Relaxed structures: AgInFe2Te4

Biaxial strain was applied to AgInFe2Te4 in the (001) plane. Positive strain is tensile. The atoms and the rest of the lattice relaxed, so that the only stress is the imposed one.

AgInFe2Te4 (I-42m), -1.5% biaxial strain in the (001) plane, spin-polarized, relaxed in PBEsol (VASP):
{"group": "I-42m", "cell": {"a": 6.048, "c": 12.489}, "sites": [["Ag", "2a", 0, 0, 0], ["Fe", "4d", 0, 0.5, 0.25], ["In", "2b", 0, 0, 0.5], ["Te", "8i", 0.242, 0.242, 0.8582]]}

AgInFe2Te4 (I-42m), +0.75% biaxial strain in the (001) plane, spin-polarized, relaxed in PBEsol (VASP):
{"group": "I-42m", "cell": {"a": 6.186, "c": 12.08}, "sites": [["Ag", "2a", 0, 0, 0], ["Fe", "4d", 0, 0.5, 0.25], ["In", "2b", 0, 0, 0.5], ["Te", "8i", 0.2426, 0.2426, 0.8575]]}

AgInFe2Te4 (I-42m), +1.5% biaxial strain in the (001) plane, spin-polarized, relaxed in PBEsol (VASP):
{"group": "I-42m", "cell": {"a": 6.232, "c": 11.949}, "sites": [["Ag", "2a", 0, 0, 0], ["Fe", "4d", 0, 0.5, 0.25], ["In", "2b", 0, 0, 0.5], ["Te", "8i", 0.2427, 0.2427, 0.8573]]}

AgInFe2Te4 (I-42m), +1.5% biaxial strain in the (001) plane, other dimensions held, spin-polarized, relaxed in PBEsol (VASP):
{"group": "I-42m", "cell": {"a": 6.232, "c": 12.214}, "sites": [["Ag", "2a", 0, 0, 0], ["Fe", "4d", 0, 0.5, 0.25], ["In", "2b", 0, 0, 0.5], ["Te", "8i", 0.243, 0.243, 0.8575]]}
